Relaxed structures: PdNiGeSi

Hydrostatic pressure was applied to PdNiGeSi. The atoms and the lattice relaxed at each pressure.

PdNiGeSi (Pm), relaxed in WC (SIESTA):
{"group": "Pm", "cell": {"a": 5.509, "b": 3.41, "c": 11.959, "beta": 90.02}, "sites": [["Ge", "1a", 0.1726, 0, 0.2015], ["Ge", "1a", 0.1776, 0, 0.7268], ["Ge", "1b", 0.3346, 0.5, 0.4569], ["Ge", "1b", 0.8086, 0.5, 0.284], ["Ni", "1a", 0.0084, 0, 0.9105], ["Ni", "1a", 0.5062, 0, 0.3415], ["Ni", "1a", 0.5128, 0, 0.8545], ["Ni", "1b", 0.9893, 0.5, 0.0812], ["Pd", "1a", 0.0033, 0, 0.4058], ["Pd", "1b", 0.4943, 0.5, 0.1437], ["Pd", "1b", 0.5073, 0.5, 0.6659], ["Pd", "1b", 0.9907, 0.5, 0.5977], ["Si", "1a", 0.6765, 0, 0.5368], ["Si", "1a", 0.6937, 0, 0.0304], ["Si", "1b", 0.3095, 0.5, 0.9531], ["Si", "1b", 0.8146, 0.5, 0.8097]]}

PdNiGeSi (Pm), at 3 GPa, relaxed in r2SCAN (VASP):
{"group": "Pm", "cell": {"a": 5.445, "b": 3.411, "c": 11.884, "beta": 90.04}, "sites": [["Ge", "1a", 0.1725, 0, 0.2014], ["Ge", "1a", 0.177, 0, 0.7279], ["Ge", "1b", 0.3359, 0.5, 0.4574], ["Ge", "1b", 0.8092, 0.5, 0.2833], ["Ni", "1a", 0.0071, 0, 0.9099], ["Ni", "1a", 0.5057, 0, 0.3428], ["Ni", "1a", 0.5104, 0, 0.8548], ["Ni", "1b", 0.9912, 0.5, 0.0822], ["Pd", "1a", 0.0032, 0, 0.4047], ["Pd", "1b", 0.495, 0.5, 0.1429], ["Pd", "1b", 0.5068, 0.5, 0.6651], ["Pd", "1b", 0.993, 0.5, 0.5988], ["Si", "1a", 0.6761, 0, 0.5365], ["Si", "1a", 0.6934, 0, 0.0298], ["Si", "1b", 0.3088, 0.5, 0.953], ["Si", "1b", 0.8147, 0.5, 0.8095]]}

PdNiGeSi (Pm), at 3 GPa, relaxed in PBEsol (VASP):
{"group": "Pm", "cell": {"a": 5.428, "b": 3.407, "c": 11.773, "beta": 90.02}, "sites": [["Ge", "1a", 0.1713, 0, 0.2003], ["Ge", "1a", 0.1771, 0, 0.7266], ["Ge", "1b", 0.3356, 0.5, 0.4564], ["Ge", "1b", 0.8092, 0.5, 0.2845], ["Ni", "1a", 0.0098, 0, 0.9108], ["Ni", "1a", 0.506, 0, 0.3414], ["Ni", "1a", 0.5128, 0, 0.8536], ["Ni", "1b", 0.9891, 0.5, 0.0816], ["Pd", "1a", 0.0047, 0, 0.4055], ["Pd", "1b", 0.4928, 0.5, 0.1442], ["Pd", "1b", 0.5057, 0.5, 0.6657], ["Pd", "1b", 0.9916, 0.5, 0.5981], ["Si", "1a", 0.6762, 0, 0.5376], ["Si", "1a", 0.6927, 0, 0.031], ["Si", "1b", 0.3102, 0.5, 0.9522], ["Si", "1b", 0.8151, 0.5, 0.8107]]}

PdNiGeSi (Pm), at 3 GPa, relaxed in WC (SIESTA):
{"group": "Pm", "cell": {"a": 5.473, "b": 3.398, "c": 11.864, "beta": 90.0}, "sites": [["Ge", "1a", 0.8235, 0, 0.7269], ["Ge", "1a", 0.8293, 0, 0.2006], ["Ge", "1b", 0.1904, 0.5, 0.2841], ["Ge", "1b", 0.664, 0.5, 0.4565], ["Ni", "1a", 0.4869, 0, 0.8541], ["Ni", "1a", 0.4936, 0, 0.341], ["Ni", "1a", 0.9902, 0, 0.9111], ["Ni", "1b", 0.0113, 0.5, 0.0808], ["Pd", "1a", 0.9956, 0, 0.4061], ["Pd", "1b", 0.0095, 0.5, 0.5977], ["Pd", "1b", 0.4932, 0.5, 0.6662], ["Pd", "1b", 0.5067, 0.5, 0.1443], ["Si", "1a", 0.3076, 0, 0.0306], ["Si", "1a", 0.3246, 0, 0.5368], ["Si", "1b", 0.1843, 0.5, 0.8103], ["Si", "1b", 0.6892, 0.5, 0.9528]]}

PdNiGeSi (Pm), at 6 GPa, relaxed in r2SCAN (VASP):
{"group": "Pm", "cell": {"a": 5.418, "b": 3.391, "c": 11.813, "beta": 90.03}, "sites": [["Ge", "1a", 0.1714, 0, 0.2012], ["Ge", "1a", 0.1762, 0, 0.728], ["Ge", "1b", 0.3368, 0.5, 0.4573], ["Ge", "1b", 0.8102, 0.5, 0.2831], ["Ni", "1a", 0.0081, 0, 0.9105], ["Ni", "1a", 0.5062, 0, 0.3421], ["Ni", "1a", 0.5113, 0, 0.8544], ["Ni", "1b", 0.9904, 0.5, 0.082], ["Pd", "1a", 0.0041, 0, 0.405], ["Pd", "1b", 0.494, 0.5, 0.1434], ["Pd", "1b", 0.506, 0.5, 0.6654], ["Pd", "1b", 0.9924, 0.5, 0.5987], ["Si", "1a", 0.675, 0, 0.5363], ["Si", "1a", 0.6925, 0, 0.0298], ["Si", "1b", 0.3098, 0.5, 0.9529], ["Si", "1b", 0.8156, 0.5, 0.8098]]}

PdNiGeSi (Pm), at 6 GPa, relaxed in PBEsol (VASP):
{"group": "Pm", "cell": {"a": 5.402, "b": 3.387, "c": 11.705, "beta": 90.01}, "sites": [["Ge", "1a", 0.1702, 0, 0.2002], ["Ge", "1a", 0.1763, 0, 0.7268], ["Ge", "1b", 0.3366, 0.5, 0.4563], ["Ge", "1b", 0.8101, 0.5, 0.2843], ["Ni", "1a", 0.0107, 0, 0.9114], ["Ni", "1a", 0.5066, 0, 0.3408], ["Ni", "1a", 0.5136, 0, 0.8531], ["Ni", "1b", 0.9884, 0.5, 0.0815], ["Pd", "1a", 0.0056, 0, 0.4057], ["Pd", "1b", 0.4919, 0.5, 0.1447], ["Pd", "1b", 0.505, 0.5, 0.666], ["Pd", "1b", 0.991, 0.5, 0.598], ["Si", "1a", 0.6752, 0, 0.5374], ["Si", "1a", 0.6918, 0, 0.031], ["Si", "1b", 0.3111, 0.5, 0.9521], ["Si", "1b", 0.816, 0.5, 0.8109]]}

PdNiGeSi (Pm), at 6 GPa, relaxed in WC (SIESTA):
{"group": "Pm", "cell": {"a": 5.436, "b": 3.386, "c": 11.781, "beta": 90.01}, "sites": [["Ge", "1a", 0.1692, 0, 0.7996], ["Ge", "1a", 0.1754, 0, 0.2733], ["Ge", "1b", 0.3372, 0.5, 0.5436], ["Ge", "1b", 0.811, 0.5, 0.716], ["Ni", "1a", 0.0111, 0, 0.0884], ["Ni", "1a", 0.5069, 0, 0.6593], ["Ni", "1a", 0.5138, 0, 0.1465], ["Ni", "1b", 0.988, 0.5, 0.9194], ["Pd", "1a", 0.0053, 0, 0.5936], ["Pd", "1b", 0.4921, 0.5, 0.8553], ["Pd", "1b", 0.5057, 0.5, 0.3335], ["Pd", "1b", 0.9899, 0.5, 0.4025], ["Si", "1a", 0.6742, 0, 0.4631], ["Si", "1a", 0.6913, 0, 0.9692], ["Si", "1b", 0.312, 0.5, 0.0476], ["Si", "1b", 0.8168, 0.5, 0.1892]]}

PdNiGeSi (Pm), at 9 GPa, relaxed in r2SCAN (VASP):
{"group": "Pm", "cell": {"a": 5.394, "b": 3.372, "c": 11.748, "beta": 90.02}, "sites": [["Ge", "1a", 0.1702, 0, 0.2011], ["Ge", "1a", 0.1755, 0, 0.7282], ["Ge", "1b", 0.3377, 0.5, 0.4572], ["Ge", "1b", 0.8109, 0.5, 0.283], ["Ni", "1a", 0.0092, 0, 0.911], ["Ni", "1a", 0.5066, 0, 0.3416], ["Ni", "1a", 0.512, 0, 0.8539], ["Ni", "1b", 0.9897, 0.5, 0.0818], ["Pd", "1a", 0.0049, 0, 0.4052], ["Pd", "1b", 0.493, 0.5, 0.1439], ["Pd", "1b", 0.5054, 0.5, 0.6657], ["Pd", "1b", 0.9919, 0.5, 0.5987], ["Si", "1a", 0.6741, 0, 0.5361], ["Si", "1a", 0.6917, 0, 0.0298], ["Si", "1b", 0.3107, 0.5, 0.9528], ["Si", "1b", 0.8165, 0.5, 0.8101]]}

PdNiGeSi (Pm), at 9 GPa, relaxed in PBEsol (VASP):
{"group": "Pm", "cell": {"a": 5.378, "b": 3.37, "c": 11.64, "beta": 90.0}, "sites": [["Ge", "1a", 0.1691, 0, 0.8], ["Ge", "1a", 0.1756, 0, 0.2731], ["Ge", "1b", 0.3374, 0.5, 0.5438], ["Ge", "1b", 0.8109, 0.5, 0.7159], ["Ni", "1a", 0.0116, 0, 0.0881], ["Ni", "1a", 0.507, 0, 0.6597], ["Ni", "1a", 0.5143, 0, 0.1472], ["Ni", "1b", 0.9878, 0.5, 0.9187], ["Pd", "1a", 0.0063, 0, 0.5941], ["Pd", "1b", 0.4911, 0.5, 0.8549], ["Pd", "1b", 0.5044, 0.5, 0.3337], ["Pd", "1b", 0.9905, 0.5, 0.402], ["Si", "1a", 0.6743, 0, 0.4628], ["Si", "1a", 0.691, 0, 0.969], ["Si", "1b", 0.3119, 0.5, 0.0481], ["Si", "1b", 0.8169, 0.5, 0.1889]]}

PdNiGeSi (Pm), at 9 GPa, relaxed in WC (SIESTA):
{"group": "Pm", "cell": {"a": 5.419, "b": 3.358, "c": 11.729, "beta": 90.04}, "sites": [["Ge", "1a", 0.1686, 0, 0.7992], ["Ge", "1a", 0.1753, 0, 0.2729], ["Ge", "1b", 0.3379, 0.5, 0.5433], ["Ge", "1b", 0.8114, 0.5, 0.7164], ["Ni", "1a", 0.0115, 0, 0.0879], ["Ni", "1a", 0.5075, 0, 0.6599], ["Ni", "1a", 0.5144, 0, 0.1469], ["Ni", "1b", 0.9871, 0.5, 0.9193], ["Pd", "1a", 0.006, 0, 0.5936], ["Pd", "1b", 0.4913, 0.5, 0.8548], ["Pd", "1b", 0.5053, 0.5, 0.3333], ["Pd", "1b", 0.9895, 0.5, 0.4024], ["Si", "1a", 0.6736, 0, 0.4637], ["Si", "1a", 0.6903, 0, 0.9695], ["Si", "1b", 0.3126, 0.5, 0.0473], ["Si", "1b", 0.8177, 0.5, 0.1895]]}
